Relaxed structures: ZrTi2Si2Ge

A uniaxial stress strained ZrTi2Si2Ge along [100]. Positive strain is tensile. Indices refer to the conventional cell of the ordered crystal (Cmmm). The atoms and the rest of the lattice relaxed, so that the only stress is the imposed one.

ZrTi2Si2Ge (Cmmm), unstable to distortion according to a learned potential, relaxed in rSCAN (VASP):
{"group": "Cmmm", "cell": {"a": 3.734, "b": 4.599, "c": 11.32}, "sites": [["Ge", "2d", 0, 0, 0.5], ["Si", "4k", 0, 0, 0.1781], ["Ti", "4l", 0, 0.5, 0.3339], ["Zr", "2b", 0, 0.5, 0]]}

ZrTi2Si2Ge (Cmmm), unstable to distortion according to a learned potential, relaxed in rev-vdW-DF2 (CP2K):
{"group": "Cmmm", "cell": {"a": 3.758, "b": 4.628, "c": 11.327}, "sites": [["Ge", "2d", 0, 0, 0.5], ["Si", "4k", 0, 0, 0.1778], ["Ti", "4l", 0, 0.5, 0.3323], ["Zr", "2b", 0, 0.5, 0]]}

ZrTi2Si2Ge (Cmmm), -0.75% uniaxial strain along [100], relaxed in PBE (GPAW):
{"group": "Cmmm", "cell": {"a": 3.731, "b": 4.586, "c": 11.437}, "sites": [["Ge", "2d", 0, 0, 0.5], ["Si", "4k", 0, 0, 0.177], ["Ti", "4l", 0, 0.5, 0.3327], ["Zr", "2b", 0, 0.5, 0]]}

ZrTi2Si2Ge (Cmmm), -0.75% uniaxial strain along [100], relaxed in rSCAN (VASP):
{"group": "Cmmm", "cell": {"a": 3.706, "b": 4.604, "c": 11.362}, "sites": [["Ge", "2d", 0, 0, 0.5], ["Si", "4k", 0, 0, 0.178], ["Ti", "4l", 0, 0.5, 0.3337], ["Zr", "2b", 0, 0.5, 0]]}

ZrTi2Si2Ge (Cmmm), -0.75% uniaxial strain along [100], relaxed in rev-vdW-DF2 (CP2K):
{"group": "Cmmm", "cell": {"a": 3.73, "b": 4.633, "c": 11.372}, "sites": [["Ge", "2d", 0, 0, 0.5], ["Si", "4k", 0, 0, 0.1777], ["Ti", "4l", 0, 0.5, 0.3324], ["Zr", "2b", 0, 0.5, 0]]}

ZrTi2Si2Ge (Cmmm), +0.75% uniaxial strain along [100], relaxed in PBE (GPAW):
{"group": "Cmmm", "cell": {"a": 3.787, "b": 4.566, "c": 11.361}, "sites": [["Ge", "2d", 0, 0, 0.5], ["Si", "4k", 0, 0, 0.177], ["Ti", "4l", 0, 0.5, 0.3325], ["Zr", "2b", 0, 0.5, 0]]}

ZrTi2Si2Ge (Cmmm), +0.75% uniaxial strain along [100], relaxed in rSCAN (VASP):
{"group": "Cmmm", "cell": {"a": 3.763, "b": 4.6, "c": 11.266}, "sites": [["Ge", "2d", 0, 0, 0.5], ["Si", "4k", 0, 0, 0.1782], ["Ti", "4l", 0, 0.5, 0.3339], ["Zr", "2b", 0, 0.5, 0]]}

ZrTi2Si2Ge (Cmmm), +0.75% uniaxial strain along [100], relaxed in rev-vdW-DF2 (CP2K):
{"group": "Cmmm", "cell": {"a": 3.786, "b": 4.621, "c": 11.286}, "sites": [["Ge", "2d", 0, 0, 0.5], ["Si", "4k", 0, 0, 0.1778], ["Ti", "4l", 0, 0.5, 0.3323], ["Zr", "2b", 0, 0.5, 0]]}

ZrTi2Si2Ge (Cmmm), +1.5% uniaxial strain along [100], relaxed in PBE (GPAW):
{"group": "Cmmm", "cell": {"a": 3.815, "b": 4.555, "c": 11.329}, "sites": [["Ge", "2d", 0, 0, 0.5], ["Si", "4k", 0, 0, 0.1771], ["Ti", "4l", 0, 0.5, 0.3324], ["Zr", "2b", 0, 0.5, 0]]}

ZrTi2Si2Ge (Cmmm), +1.5% uniaxial strain along [100], relaxed in rSCAN (VASP):
{"group": "Cmmm", "cell": {"a": 3.791, "b": 4.59, "c": 11.23}, "sites": [["Ge", "2d", 0, 0, 0.5], ["Si", "4k", 0, 0, 0.1783], ["Ti", "4l", 0, 0.5, 0.334], ["Zr", "2b", 0, 0.5, 0]]}

ZrTi2Si2Ge (Cmmm), +1.5% uniaxial strain along [100], relaxed in rev-vdW-DF2 (CP2K):
{"group": "Cmmm", "cell": {"a": 3.814, "b": 4.612, "c": 11.25}, "sites": [["Ge", "2d", 0, 0, 0.5], ["Si", "4k", 0, 0, 0.1778], ["Ti", "4l", 0, 0.5, 0.3322], ["Zr", "2b", 0, 0.5, 0]]}

ZrTi2Si2Ge (Cmmm), +1.5% uniaxial strain along [100], other dimensions held, relaxed in PBE (GPAW):
{"group": "Cmmm", "cell": {"a": 3.815, "b": 4.577, "c": 11.397}, "sites": [["Ge", "2d", 0, 0, 0.5], ["Si", "4k", 0, 0, 0.1769], ["Ti", "4l", 0, 0.5, 0.3323], ["Zr", "2b", 0, 0.5, 0]]}

ZrTi2Si2Ge (Cmmm), +1.5% uniaxial strain along [100], other dimensions held, relaxed in rSCAN (VASP):
{"group": "Cmmm", "cell": {"a": 3.791, "b": 4.599, "c": 11.319}, "sites": [["Ge", "2d", 0, 0, 0.5], ["Si", "4k", 0, 0, 0.178], ["Ti", "4l", 0, 0.5, 0.3336], ["Zr", "2b", 0, 0.5, 0]]}

ZrTi2Si2Ge (Cmmm), +1.5% uniaxial strain along [100], other dimensions held, relaxed in rev-vdW-DF2 (CP2K):
{"group": "Cmmm", "cell": {"a": 3.814, "b": 4.628, "c": 11.327}, "sites": [["Ge", "2d", 0, 0, 0.5], ["Si", "4k", 0, 0, 0.1776], ["Ti", "4l", 0, 0.5, 0.3319], ["Zr", "2b", 0, 0.5, 0]]}
